Relaxed structures: La2Co4InGa3

A uniaxial stress strained La2Co4InGa3 along [001]. Positive strain is tensile. The atoms and the rest of the lattice relaxed, so that the only stress is the imposed one.

La2Co4InGa3 (P-4m2), relaxed in r2SCAN (VASP):
{"group": "P-4m2", "cell": {"a": 4.206, "c": 10.011}, "sites": [["Co", "1a", 0, 0, 0], ["Co", "1b", 0.5, 0.5, 0], ["Co", "2g", 0, 0.5, 0.6441], ["Ga", "1d", 0, 0, 0.5], ["Ga", "2g", 0, 0.5, 0.8866], ["In", "1c", 0.5, 0.5, 0.5], ["La", "2g", 0, 0.5, 0.2319]]}

La2Co4InGa3 (P-4m2), relaxed in PBEsol (VASP):
{"group": "P-4m2", "cell": {"a": 4.163, "c": 9.964}, "sites": [["Co", "1a", 0, 0, 0], ["Co", "1b", 0.5, 0.5, 0], ["Co", "2g", 0, 0.5, 0.6445], ["Ga", "1d", 0, 0, 0.5], ["Ga", "2g", 0, 0.5, 0.8854], ["In", "1c", 0.5, 0.5, 0.5], ["La", "2g", 0, 0.5, 0.2321]]}

La2Co4InGa3 (P-4m2), -0.5% uniaxial strain along [001], relaxed in r2SCAN (VASP):
{"group": "P-4m2", "cell": {"a": 4.214, "c": 9.961}, "sites": [["Co", "1a", 0, 0, 0], ["Co", "1b", 0.5, 0.5, 0], ["Co", "2g", 0, 0.5, 0.6436], ["Ga", "1d", 0, 0, 0.5], ["Ga", "2g", 0, 0.5, 0.8864], ["In", "1c", 0.5, 0.5, 0.5], ["La", "2g", 0, 0.5, 0.2318]]}

La2Co4InGa3 (P-4m2), -0.5% uniaxial strain along [001], relaxed in PBEsol (VASP):
{"group": "P-4m2", "cell": {"a": 4.171, "c": 9.916}, "sites": [["Co", "1a", 0, 0, 0], ["Co", "1b", 0.5, 0.5, 0], ["Co", "2g", 0, 0.5, 0.644], ["Ga", "1d", 0, 0, 0.5], ["Ga", "2g", 0, 0.5, 0.8853], ["In", "1c", 0.5, 0.5, 0.5], ["La", "2g", 0, 0.5, 0.2319]]}

La2Co4InGa3 (P-4m2), +0.5% uniaxial strain along [001], relaxed in r2SCAN (VASP):
{"group": "P-4m2", "cell": {"a": 4.198, "c": 10.061}, "sites": [["Co", "1a", 0, 0, 0], ["Co", "1b", 0.5, 0.5, 0], ["Co", "2g", 0, 0.5, 0.6446], ["Ga", "1d", 0, 0, 0.5], ["Ga", "2g", 0, 0.5, 0.8869], ["In", "1c", 0.5, 0.5, 0.5], ["La", "2g", 0, 0.5, 0.2321]]}

La2Co4InGa3 (P-4m2), +0.5% uniaxial strain along [001], relaxed in PBEsol (VASP):
{"group": "P-4m2", "cell": {"a": 4.155, "c": 10.016}, "sites": [["Co", "1a", 0, 0, 0], ["Co", "1b", 0.5, 0.5, 0], ["Co", "2g", 0, 0.5, 0.645], ["Ga", "1d", 0, 0, 0.5], ["Ga", "2g", 0, 0.5, 0.8855], ["In", "1c", 0.5, 0.5, 0.5], ["La", "2g", 0, 0.5, 0.2323]]}

La2Co4InGa3 (P-4m2), +1% uniaxial strain along [001], relaxed in r2SCAN (VASP):
{"group": "P-4m2", "cell": {"a": 4.191, "c": 10.111}, "sites": [["Co", "1a", 0, 0, 0], ["Co", "1b", 0.5, 0.5, 0], ["Co", "2g", 0, 0.5, 0.645], ["Ga", "1d", 0, 0, 0.5], ["Ga", "2g", 0, 0.5, 0.887], ["In", "1c", 0.5, 0.5, 0.5], ["La", "2g", 0, 0.5, 0.2323]]}

La2Co4InGa3 (P-4m2), +1% uniaxial strain along [001], relaxed in PBEsol (VASP):
{"group": "P-4m2", "cell": {"a": 4.147, "c": 10.066}, "sites": [["Co", "1a", 0, 0, 0], ["Co", "1b", 0.5, 0.5, 0], ["Co", "2g", 0, 0.5, 0.6455], ["Ga", "1d", 0, 0, 0.5], ["Ga", "2g", 0, 0.5, 0.8856], ["In", "1c", 0.5, 0.5, 0.5], ["La", "2g", 0, 0.5, 0.2325]]}

La2Co4InGa3 (P-4m2), +1% uniaxial strain along [001], other dimensions held, relaxed in r2SCAN (VASP):
{"group": "P-4m2", "cell": {"a": 4.206, "c": 10.111}, "sites": [["Co", "1a", 0, 0, 0], ["Co", "1b", 0.5, 0.5, 0], ["Co", "2g", 0, 0.5, 0.6447], ["Ga", "1d", 0, 0, 0.5], ["Ga", "2g", 0, 0.5, 0.8871], ["In", "1c", 0.5, 0.5, 0.5], ["La", "2g", 0, 0.5, 0.2321]]}

La2Co4InGa3 (P-4m2), +1% uniaxial strain along [001], other dimensions held, relaxed in PBEsol (VASP):
{"group": "P-4m2", "cell": {"a": 4.162, "c": 10.066}, "sites": [["Co", "1a", 0, 0, 0], ["Co", "1b", 0.5, 0.5, 0], ["Co", "2g", 0, 0.5, 0.6451], ["Ga", "1d", 0, 0, 0.5], ["Ga", "2g", 0, 0.5, 0.8857], ["In", "1c", 0.5, 0.5, 0.5], ["La", "2g", 0, 0.5, 0.2323]]}
